Relaxed structures: W3VS7Te

One point defect at a time was put into W3VS7Te: Te-on-S antisite (site 2 of 7); S vacancy (site 4 of 7); W vacancy (site 3 of 3). The perfect cell has 36 atoms. Its lattice was held, and the atoms relaxed.

W3VS7Te (P3m1), spin-polarized, relaxed in r2SCAN+D3(BJ):
{"group": "P3m1", "cell": {"a": 3.208, "c": 25.116}, "sites": [["S", "1a", 0, 0, 0.0555], ["S", "1a", 0, 0, 0.5659], ["S", "1a", 0, 0, 0.6891], ["S", "1b", "1/3", "2/3", 0.3201], ["S", "1b", "1/3", "2/3", 0.4433], ["S", "1b", "1/3", "2/3", 0.8117], ["S", "1b", "1/3", "2/3", 0.9349], ["Te", "1a", 0, 0, 0.1867], ["V", "1b", "1/3", "2/3", 0.1103], ["W", "1a", 0, 0, 0.3817], ["W", "1a", 0, 0, 0.8733], ["W", "1b", "1/3", "2/3", 0.6275]]}

W3VS7Te (P3m1), spin-polarized, relaxed in r2SCAN+D3(BJ)-ATM:
{"group": "P3m1", "cell": {"a": 3.212, "c": 25.366}, "sites": [["S", "1a", 0, 0, 0.3115], ["S", "1a", 0, 0, 0.4335], ["S", "1a", 0, 0, 0.944], ["S", "1c", "2/3", "1/3", 0.0658], ["S", "1c", "2/3", "1/3", 0.1877], ["S", "1c", "2/3", "1/3", 0.5572], ["S", "1c", "2/3", "1/3", 0.6792], ["Te", "1a", 0, 0, 0.8139], ["V", "1c", "2/3", "1/3", 0.8897], ["W", "1a", 0, 0, 0.1268], ["W", "1a", 0, 0, 0.6182], ["W", "1c", "2/3", "1/3", 0.3725]]}

A neutral Te-on-S antisite (site 2 of 7) in W3VS7Te (P3m1), 36-atom cell, spin-polarized, relaxed in r2SCAN+D3(BJ) (doubtful: the result may have an error that comes from the set-up or the analysis):
{"group": "P31m", "cell": {"a": 5.556, "c": 25.116}, "sites": [["S", "1a", 0, 0, 0.3126], ["S", "1a", 0, 0, 0.4356], ["S", "2b", "1/3", "2/3", 0.3125], ["S", "2b", "1/3", "2/3", 0.4356], ["S", "2b", "1/3", "2/3", 0.9391], ["S", "3c", 0, 0.3329, 0.1936], ["S", "3c", 0, 0.3329, 0.6775], ["S", "3c", 0, 0.3335, 0.5544], ["S", "3c", 0, 0.3349, 0.0705], ["Te", "1a", 0, 0, 0.8102], ["Te", "1a", 0, 0, 0.9541], ["Te", "2b", "1/3", "2/3", 0.805], ["V", "3c", 0, 0.346, 0.8829], ["W", "1a", 0, 0, 0.1318], ["W", "1a", 0, 0, 0.6158], ["W", "2b", "1/3", "2/3", 0.1322], ["W", "2b", "1/3", "2/3", 0.6159], ["W", "3c", 0, 0.3333, 0.3741]]}

A neutral Te-on-S antisite (site 2 of 7) in W3VS7Te (P3m1), 36-atom cell, spin-polarized, relaxed in rVV10 (doubtful: the result may have an error that comes from the set-up or the analysis):
{"group": "P31m", "cell": {"a": 5.639, "c": 25.259}, "sites": [["S", "1a", 0, 0, 0.3119], ["S", "1a", 0, 0, 0.4361], ["S", "2b", "1/3", "2/3", 0.3119], ["S", "2b", "1/3", "2/3", 0.4361], ["S", "2b", "1/3", "2/3", 0.9397], ["S", "3c", 0, 0.3329, 0.1945], ["S", "3c", 0, 0.3329, 0.6774], ["S", "3c", 0, 0.3335, 0.5532], ["S", "3c", 0, 0.3349, 0.0703], ["Te", "1a", 0, 0, 0.8097], ["Te", "1a", 0, 0, 0.9555], ["Te", "2b", "1/3", "2/3", 0.8046], ["V", "3c", 0, 0.3455, 0.8834], ["W", "1a", 0, 0, 0.1322], ["W", "1a", 0, 0, 0.6152], ["W", "2b", "1/3", "2/3", 0.1326], ["W", "2b", "1/3", "2/3", 0.6153], ["W", "3c", 0, 0.3333, 0.374]]}

A neutral Te-on-S antisite (site 2 of 7) in W3VS7Te (P3m1), 36-atom cell, spin-polarized, relaxed in r2SCAN+D3(BJ)-ATM (doubtful: the result may have an error that comes from the set-up or the analysis):
{"group": "P31m", "cell": {"a": 5.563, "c": 25.366}, "sites": [["S", "1a", 0, 0, 0.3131], ["S", "1a", 0, 0, 0.4349], ["S", "2b", "1/3", "2/3", 0.3131], ["S", "2b", "1/3", "2/3", 0.4349], ["S", "2b", "1/3", "2/3", 0.9382], ["S", "3c", 0, 0.3329, 0.1933], ["S", "3c", 0, 0.333, 0.6768], ["S", "3c", 0, 0.3335, 0.555], ["S", "3c", 0, 0.3347, 0.0714], ["Te", "1a", 0, 0, 0.8106], ["Te", "1a", 0, 0, 0.9535], ["Te", "2b", "1/3", "2/3", 0.8055], ["V", "3c", 0, 0.3453, 0.8827], ["W", "1a", 0, 0, 0.1321], ["W", "1a", 0, 0, 0.6158], ["W", "2b", "1/3", "2/3", 0.1325], ["W", "2b", "1/3", "2/3", 0.6159], ["W", "3c", 0, "1/3", 0.374]]}

A neutral S vacancy (site 4 of 7) in W3VS7Te (P3m1), 36-atom cell, spin-polarized, relaxed in r2SCAN+D3(BJ):
{"group": "P31m", "cell": {"a": 5.556, "c": 25.116}, "sites": [["S", "1a", 0, 0, 0.0666], ["S", "1a", 0, 0, 0.5565], ["S", "1a", 0, 0, 0.6797], ["S", "2b", "1/3", "2/3", 0.0657], ["S", "2b", "1/3", "2/3", 0.1885], ["S", "2b", "1/3", "2/3", 0.5565], ["S", "2b", "1/3", "2/3", 0.6797], ["S", "3c", 0, 0.6666, 0.4334], ["S", "3c", 0, 0.6668, 0.9448], ["S", "3c", 0, 0.6671, 0.3102], ["Te", "3c", 0, 0.6666, 0.8136], ["V", "1a", 0, 0, 0.89], ["V", "2b", "1/3", "2/3", 0.89], ["W", "1a", 0, 0, 0.3719], ["W", "2b", "1/3", "2/3", 0.3718], ["W", "3c", 0, 0.6667, 0.6181], ["W", "3c", 0, 0.6708, 0.1272]]}

A neutral S vacancy (site 4 of 7) in W3VS7Te (P3m1), 36-atom cell, spin-polarized, relaxed in rVV10:
{"group": "P31m", "cell": {"a": 5.639, "c": 25.259}, "sites": [["S", "1a", 0, 0, 0.0668], ["S", "1a", 0, 0, 0.5553], ["S", "1a", 0, 0, 0.6798], ["S", "2b", "1/3", "2/3", 0.0659], ["S", "2b", "1/3", "2/3", 0.1898], ["S", "2b", "1/3", "2/3", 0.5553], ["S", "2b", "1/3", "2/3", 0.6798], ["S", "3c", 0, 0.6666, 0.4337], ["S", "3c", 0, 0.6668, 0.9455], ["S", "3c", 0, 0.6671, 0.3093], ["Te", "3c", 0, 0.6666, 0.8131], ["V", "1a", 0, 0, 0.8906], ["V", "2b", "1/3", "2/3", 0.8907], ["W", "1a", 0, 0, 0.3715], ["W", "2b", "1/3", "2/3", 0.3714], ["W", "3c", 0, 0.6667, 0.6175], ["W", "3c", 0, 0.6706, 0.128]]}

A neutral S vacancy (site 4 of 7) in W3VS7Te (P3m1), 36-atom cell, spin-polarized, relaxed in r2SCAN+D3(BJ)-ATM:
{"group": "P31m", "cell": {"a": 5.563, "c": 25.366}, "sites": [["S", "1a", 0, 0, 0.0671], ["S", "1a", 0, 0, 0.5571], ["S", "1a", 0, 0, 0.6791], ["S", "2b", "1/3", "2/3", 0.0662], ["S", "2b", "1/3", "2/3", 0.1878], ["S", "2b", "1/3", "2/3", 0.5571], ["S", "2b", "1/3", "2/3", 0.6791], ["S", "3c", 0, 0.6666, 0.4328], ["S", "3c", 0, 0.6668, 0.9443], ["S", "3c", 0, 0.667, 0.3108], ["Te", "3c", 0, 0.6666, 0.8143], ["V", "1a", 0, 0, 0.89], ["V", "2b", "1/3", "2/3", 0.8901], ["W", "1a", 0, 0, 0.3718], ["W", "2b", "1/3", "2/3", 0.3717], ["W", "3c", 0, 0.6667, 0.6181], ["W", "3c", 0, 0.6705, 0.1271]]}

A neutral W vacancy (site 3 of 3) in W3VS7Te (P3m1), 36-atom cell, spin-polarized, relaxed in r2SCAN+D3(BJ):
35
Lattice="0 -5.5558 0 -4.8115 2.7779 0 0 0 -25.1164" pbc="T T T"
S -1.609 -2.778 -23.744
S -3.213 0 -23.747
S -0.005 0 -23.737
V -3.212 -1.851 -22.359
V -0.005 -1.853 -22.359
V -1.611 0.927 -22.359
Te -1.609 -2.778 -20.432
Te -3.213 0 -20.433
Te -0.005 0 -20.435
S -3.213 -1.852 -17.073
S -0.005 -1.852 -17.073
S -1.609 0.926 -17.073
W -1.609 -2.778 -15.525
W -3.213 0 -15.525
W -0.005 0 -15.525
S -3.213 -1.852 -13.977
S -0.005 -1.852 -13.977
S -1.609 0.926 -13.977
S -1.609 -2.778 -10.889
S -3.213 0 -10.888
S -0.005 0 -10.888
W -3.213 -1.852 -9.341
W -0.005 -1.852 -9.341
W -1.609 0.926 -9.341
S -1.609 -2.778 -7.797
S -3.213 0 -7.791
S -0.005 0 -7.791
S -1.587 -4.536 -4.704
S -3.143 -1.918 -4.704
S -0.098 -1.879 -4.704
W -0.005 0 -3.513
W -1.609 -2.778 -2.881
S -1.512 -4.655 -1.69
S -3.284 -1.924 -1.69
S -0.032 -1.755 -1.69

A neutral W vacancy (site 3 of 3) in W3VS7Te (P3m1), 36-atom cell, spin-polarized, relaxed in rVV10:
35
Lattice="0 -5.6393 0 -4.8838 2.8196 0 0 0 -25.2591" pbc="T T T"
S -1.633 -2.82 -23.898
S -3.261 0 -23.906
S -0.006 0 -23.895
V -3.261 -1.879 -22.517
V -0.005 -1.881 -22.517
V -1.635 0.94 -22.517
Te -1.633 -2.82 -20.553
Te -3.261 0 -20.554
Te -0.006 0 -20.555
S -3.261 -1.88 -17.176
S -0.006 -1.88 -17.176
S -1.633 0.94 -17.176
W -1.633 -2.82 -15.605
W -3.261 0 -15.605
W -0.006 0 -15.605
S -3.261 -1.88 -14.033
S -0.006 -1.88 -14.033
S -1.633 0.94 -14.033
S -1.633 -2.82 -10.958
S -3.261 0 -10.956
S -0.006 0 -10.957
W -3.262 -1.88 -9.386
W -0.006 -1.879 -9.386
W -1.633 0.94 -9.386
S -1.633 -2.82 -7.819
S -3.261 0 -7.813
S -0.006 0 -7.814
S -1.617 -4.607 -4.738
S -3.19 -1.94 -4.738
S -0.093 -1.911 -4.738
W -0.006 0 -3.542
W -1.633 -2.82 -2.882
S -1.54 -4.729 -1.684
S -3.334 -1.946 -1.684
S -0.027 -1.783 -1.684

A neutral W vacancy (site 3 of 3) in W3VS7Te (P3m1), 36-atom cell, spin-polarized, relaxed in r2SCAN+D3(BJ)-ATM:
35
Lattice="0 -5.5632 0 -4.8179 2.7816 0 0 0 -25.366" pbc="T T T"
S -1.611 -2.781 -23.969
S -3.217 0 -23.973
S -0.005 0 -23.963
V -3.216 -1.853 -22.585
V -0.005 -1.856 -22.585
V -1.613 0.928 -22.585
Te -1.611 -2.781 -20.658
Te -3.217 0 -20.658
Te -0.005 0 -20.659
S -3.217 -1.854 -17.227
S -0.005 -1.854 -17.227
S -1.611 0.927 -17.227
W -1.611 -2.781 -15.679
W -3.217 0 -15.679
W -0.005 0 -15.679
S -3.217 -1.854 -14.131
S -0.005 -1.854 -14.131
S -1.611 0.927 -14.131
S -1.611 -2.781 -10.977
S -3.217 0 -10.976
S -0.005 0 -10.976
W -3.218 -1.854 -9.429
W -0.006 -1.854 -9.429
W -1.611 0.927 -9.429
S -1.611 -2.781 -7.886
S -3.217 0 -7.88
S -0.005 0 -7.88
S -1.586 -4.539 -4.736
S -3.147 -1.925 -4.736
S -0.102 -1.88 -4.736
W -0.005 0 -3.547
W -1.611 -2.781 -2.91
S -1.51 -4.66 -1.721
S -3.289 -1.93 -1.721
S -0.035 -1.754 -1.721
